Relaxed structures: InGa4NAs4

One point defect at a time was put into InGa4NAs4: In-on-Ga antisite (site 1 of 4); Ga vacancy (site 3 of 4); As-on-Ga antisite (site 4 of 4). The perfect cell has 30 atoms. Its lattice was held, and the atoms relaxed.

InGa4NAs4 (Cm), relaxed in r2SCAN:
{"group": "Cm", "cell": {"a": 6.786, "b": 3.918, "c": 16.109, "beta": 98.07}, "sites": [["As", "2a", 0.0485, 0.5, 0.6444], ["As", "2a", 0.1455, 0, 0.4376], ["As", "2a", 0.3528, 0, 0.0584], ["As", "2a", 0.4504, 0.5, 0.8514], ["Ga", "2a", 0.0016, 0, 0.0048], ["Ga", "2a", 0.0991, 0.5, 0.7975], ["Ga", "2a", 0.197, 0, 0.5902], ["Ga", "2a", 0.2935, 0.5, 0.3814], ["In", "2a", 0.4082, 0, 0.2243], ["N", "2a", 0.2534, 0.5, 0.2599]]}

InGa4NAs4 (Cm), relaxed in PBEsol:
{"group": "Cm", "cell": {"a": 6.773, "b": 3.91, "c": 16.093, "beta": 98.06}, "sites": [["As", "2a", 0.0487, 0.5, 0.6445], ["As", "2a", 0.1452, 0, 0.4375], ["As", "2a", 0.3531, 0, 0.0588], ["As", "2a", 0.4504, 0.5, 0.8517], ["Ga", "2a", 0.0018, 0, 0.0049], ["Ga", "2a", 0.099, 0.5, 0.7975], ["Ga", "2a", 0.1971, 0, 0.59], ["Ga", "2a", 0.2932, 0.5, 0.3812], ["In", "2a", 0.4083, 0, 0.2244], ["N", "2a", 0.2532, 0.5, 0.2594]]}

InGa4NAs4 (Cm), relaxed in r2SCAN+D3(BJ):
{"group": "Cm", "cell": {"a": 6.754, "b": 3.9, "c": 16.036, "beta": 98.07}, "sites": [["As", "2a", 0.0496, 0, 0.1485], ["As", "2a", 0.1471, 0.5, 0.9415], ["As", "2a", 0.3545, 0.5, 0.5623], ["As", "2a", 0.4515, 0, 0.3555], ["Ga", "2a", 0.2065, 0, 0.6185], ["Ga", "2a", 0.3029, 0.5, 0.4098], ["Ga", "2a", 0.4009, 0, 0.2025], ["Ga", "2a", 0.4984, 0.5, 0.9952], ["In", "2a", 0.0918, 0.5, 0.7757], ["N", "2a", 0.2467, 0, 0.7404]]}

A neutral In-on-Ga antisite (site 1 of 4) in InGa4NAs4 (Cm), 30-atom cell, relaxed in r2SCAN:
30
Lattice="0 6.7858 0 -5.8767 3.3929 0 0 -2.2619 15.949" pbc="T T T"
In 0 0.001 0.064
Ga -1.959 3.394 0.07
Ga -3.918 6.787 0.07
As -3.811 2.202 0.991
As 0 2.386 0.991
As -2.066 5.595 0.991
In -3.91 2.258 3.616
In 0 2.271 3.616
In -1.967 5.651 3.616
N -1.949 1.125 4.167
N -3.928 4.518 4.167
N 0 4.536 4.161
Ga -1.953 1.125 6.103
Ga -3.923 4.518 6.103
Ga 0 4.528 6.096
As 0 -0.006 6.99
As -1.956 3.392 6.975
As -3.921 6.784 6.975
Ga 0 -0.004 9.409
Ga -1.953 3.399 9.398
Ga -3.924 6.792 9.398
As -3.906 2.27 10.252
As 0 2.255 10.252
As -1.97 5.663 10.252
Ga 0 2.239 12.681
Ga -3.897 2.271 12.681
Ga -1.98 5.664 12.681
As 0 4.523 13.435
As -1.958 1.129 13.573
As -3.919 4.522 13.573

A neutral In-on-Ga antisite (site 1 of 4) in InGa4NAs4 (Cm), 30-atom cell, relaxed in PBEsol:
30
Lattice="0 6.7727 0 -5.8653 3.3864 0 0 -2.2576 15.9339" pbc="T T T"
In 0 0.001 0.067
Ga -1.955 3.387 0.069
Ga -3.911 6.774 0.069
As -3.805 2.198 0.996
As 0 2.38 0.996
As -2.061 5.584 0.996
In -3.902 2.255 3.613
In 0 2.266 3.614
In -1.963 5.641 3.613
N 0 4.528 4.15
N -1.945 1.123 4.156
N -3.92 4.51 4.156
Ga -1.949 1.122 6.094
Ga -3.916 4.508 6.094
Ga 0 4.518 6.086
As 0 -0.008 6.983
As -1.952 3.384 6.966
As -3.913 6.77 6.966
Ga 0 -0.005 9.399
Ga -1.949 3.392 9.387
Ga -3.916 6.778 9.387
As -3.898 2.265 10.244
As 0 2.251 10.244
As -1.967 5.651 10.244
Ga 0 2.236 12.669
Ga -3.889 2.269 12.67
Ga -1.976 5.655 12.67
As 0 4.516 13.428
As -1.954 1.128 13.564
As -3.911 4.514 13.564

A neutral In-on-Ga antisite (site 1 of 4) in InGa4NAs4 (Cm), 30-atom cell, relaxed in r2SCAN+D3(BJ):
30
Lattice="0 6.7543 0 -5.8494 3.3771 0 0 -2.2514 15.8775" pbc="T T T"
In 0 0.001 0.065
Ga -1.949 3.378 0.067
Ga -3.9 6.755 0.067
As -3.792 2.191 0.988
As 0 2.376 0.989
As -2.057 5.568 0.988
In -3.892 2.248 3.601
In 0 2.26 3.601
In -1.958 5.625 3.601
N -1.94 1.12 4.145
N -3.91 4.497 4.145
N 0 4.515 4.138
Ga -1.944 1.12 6.077
Ga -3.905 4.497 6.077
Ga 0 4.507 6.069
As -1.947 3.376 6.945
As -3.902 6.753 6.945
As 0 -0.006 6.961
Ga 0 -0.005 9.368
Ga -1.944 3.383 9.356
Ga -3.906 6.76 9.356
As 0 2.244 10.206
As -3.888 2.259 10.207
As -1.962 5.636 10.207
Ga 0 2.229 12.623
Ga -3.878 2.262 12.624
Ga -1.971 5.639 12.624
As 0 4.503 13.374
As -1.949 1.124 13.513
As -3.9 4.501 13.513

A neutral Ga vacancy (site 3 of 4) in InGa4NAs4 (Cm), 30-atom cell, spin-polarized, relaxed in r2SCAN:
29
Lattice="0 6.7858 0 -5.8767 3.3929 0 0 -2.2619 15.949" pbc="T T T"
Ga -1.965 3.393 0.057
Ga -3.912 6.786 0.057
Ga 0 6.774 0.054
As -3.918 2.259 0.937
As 0 2.257 0.919
As -1.958 5.652 0.937
In -3.918 2.269 3.596
In 0 2.269 3.587
In -1.959 5.662 3.596
N -1.963 1.143 4.149
N -3.913 4.536 4.149
N 0 4.525 4.152
Ga -1.892 1.1 6.099
Ga -3.985 4.493 6.099
Ga 0 4.601 6.102
As -1.961 3.398 7.005
As -3.916 6.791 7.005
As 0 0.006 7.171
Ga -1.96 3.394 9.476
Ga -3.917 6.787 9.476
As 0 2.023 10.221
As -4.123 2.381 10.228
As -1.754 5.774 10.228
Ga 0 2.246 12.648
Ga -3.92 2.256 12.651
Ga -1.957 5.648 12.651
As -1.958 1.122 13.565
As -3.918 4.515 13.565
As 0 4.514 13.561

A neutral Ga vacancy (site 3 of 4) in InGa4NAs4 (Cm), 30-atom cell, spin-polarized, relaxed in PBEsol:
29
Lattice="0 6.7727 0 -5.8653 3.3864 0 0 -2.2576 15.9339" pbc="T T T"
Ga -1.964 3.387 0.046
Ga -3.902 6.774 0.046
Ga 0 6.757 0.048
As -3.909 2.253 0.949
As 0 2.254 0.922
As -1.956 5.64 0.949
In -3.907 2.266 3.616
In 0 2.271 3.603
In -1.958 5.653 3.616
N -1.949 1.139 4.154
N -3.916 4.525 4.154
N 0 4.53 4.156
Ga -1.872 1.092 6.106
Ga -3.993 4.478 6.106
Ga 0 4.609 6.109
As -1.958 3.394 7.007
As -3.907 6.78 7.007
As 0 0.007 7.262
Ga -1.955 3.388 9.481
Ga -3.91 6.775 9.481
As 0 1.943 10.166
As -4.178 2.414 10.176
As -1.687 5.8 10.176
Ga 0 2.231 12.598
Ga -3.919 2.25 12.602
Ga -1.946 5.637 12.602
As -1.96 1.118 13.539
As -3.906 4.505 13.539
As 0 4.493 13.537

A neutral Ga vacancy (site 3 of 4) in InGa4NAs4 (Cm), 30-atom cell, spin-polarized, relaxed in r2SCAN+D3(BJ):
29
Lattice="0 6.7543 0 -5.8494 3.3771 0 0 -2.2514 15.8775" pbc="T T T"
Ga -1.957 3.378 0.055
Ga 0 6.742 0.052
Ga -3.893 6.755 0.055
As -3.9 2.249 0.933
As 0 2.247 0.913
As -1.949 5.626 0.933
In -3.9 2.259 3.58
In 0 2.26 3.569
In -1.95 5.636 3.58
N -1.951 1.137 4.131
N -3.898 4.514 4.131
N 0 4.507 4.133
Ga -1.879 1.093 6.077
Ga -3.97 4.47 6.077
Ga 0 4.584 6.079
As -1.952 3.383 6.976
As -3.897 6.76 6.976
As 0 0.006 7.167
Ga -1.95 3.378 9.437
Ga -3.899 6.756 9.437
As 0 1.997 10.167
As -4.117 2.378 10.174
As -1.732 5.755 10.174
Ga -3.904 2.245 12.589
Ga 0 2.233 12.585
Ga -1.946 5.623 12.589
As -1.951 1.117 13.501
As -3.899 4.494 13.501
As 0 4.49 13.497

A neutral As-on-Ga antisite (site 4 of 4) in InGa4NAs4 (Cm), 30-atom cell, spin-polarized, relaxed in r2SCAN (doubtful: the k-mesh, or the interpolation on it, may be too coarse):
30
Lattice="0 6.7858 0 -5.8767 3.3929 0 0 -2.2619 15.949" pbc="T T T"
Ga -0.007 -0.005 0.08
Ga -1.952 3.388 0.08
Ga -3.918 6.792 0.079
As -3.918 2.273 0.918
As -5.867 5.649 0.92
As -1.968 5.649 0.92
In -3.918 2.202 3.576
In -0.051 2.292 3.58
In -1.908 5.685 3.58
N -1.962 1.133 4.097
N -5.874 7.919 4.097
N -3.918 4.518 4.262
Ga -1.958 1.131 5.994
Ga -0.001 4.524 5.994
As -3.918 4.523 6.098
As -0.059 -0.036 6.988
As -1.899 3.357 6.988
As -3.918 6.858 6.989
Ga -5.866 3.4 9.445
Ga -1.969 3.4 9.445
Ga -3.918 6.779 9.446
As -3.918 2.261 10.284
As -0.004 2.267 10.278
As -1.955 5.66 10.278
Ga -3.918 2.259 12.744
Ga -0.001 2.26 12.736
Ga -1.958 5.653 12.736
As -1.957 1.128 13.573
As -3.918 4.525 13.572
As -0.002 4.521 13.573

A neutral As-on-Ga antisite (site 4 of 4) in InGa4NAs4 (Cm), 30-atom cell, spin-polarized, relaxed in PBEsol (doubtful: the k-mesh, or the interpolation on it, may be too coarse):
30
Lattice="0 6.7727 0 -5.8653 3.3864 0 0 -2.2576 15.9339" pbc="T T T"
Ga -0.008 -0.005 0.086
Ga -1.947 3.382 0.086
Ga -3.91 6.781 0.085
As -3.91 2.27 0.927
As -5.855 5.638 0.929
As -1.966 5.638 0.929
In -3.91 2.205 3.576
In -0.043 2.282 3.58
In -1.912 5.669 3.58
N -1.958 1.13 4.076
N -5.863 7.903 4.076
N -3.91 4.51 4.244
Ga -1.954 1.128 5.974
Ga -0.001 4.514 5.974
As -3.91 4.515 6.096
As -0.06 -0.038 6.977
As -1.895 3.349 6.977
As -3.91 6.847 6.98
Ga -5.853 3.396 9.432
Ga -1.967 3.396 9.432
Ga -3.91 6.769 9.434
As -3.91 2.258 10.279
As -0.005 2.266 10.27
As -1.95 5.653 10.27
Ga -3.91 2.252 12.736
Ga -0.001 2.253 12.725
Ga -1.954 5.64 12.725
As -1.952 1.123 13.568
As -3.91 4.515 13.565
As -0.003 4.509 13.568

A neutral As-on-Ga antisite (site 4 of 4) in InGa4NAs4 (Cm), 30-atom cell, spin-polarized, relaxed in r2SCAN+D3(BJ) (doubtful: the k-mesh, or the interpolation on it, may be too coarse):
30
Lattice="0 6.7543 0 -5.8494 3.3771 0 0 -2.2514 15.8775" pbc="T T T"
Ga -0.008 -0.004 0.081
Ga -1.942 3.373 0.081
Ga -3.9 6.763 0.079
As -3.9 2.264 0.917
As -5.839 5.623 0.919
As -1.96 5.623 0.919
In -3.9 2.195 3.562
In -0.045 2.278 3.566
In -1.905 5.655 3.566
N -1.952 1.127 4.072
N -5.847 7.882 4.072
N -3.9 4.495 4.243
Ga -1.949 1.126 5.965
Ga -0.001 4.503 5.965
As -3.9 4.501 6.08
As -0.062 -0.038 6.956
As -1.888 3.339 6.956
As -3.9 6.829 6.956
Ga -5.838 3.386 9.4
Ga -1.961 3.386 9.4
Ga -3.9 6.749 9.401
As -3.9 2.251 10.239
As -0.004 2.258 10.232
As -1.945 5.636 10.232
Ga -3.9 2.247 12.687
Ga -0.001 2.248 12.677
Ga -1.949 5.626 12.677
As -1.947 1.121 13.514
As -3.9 4.503 13.512
As -0.003 4.498 13.514
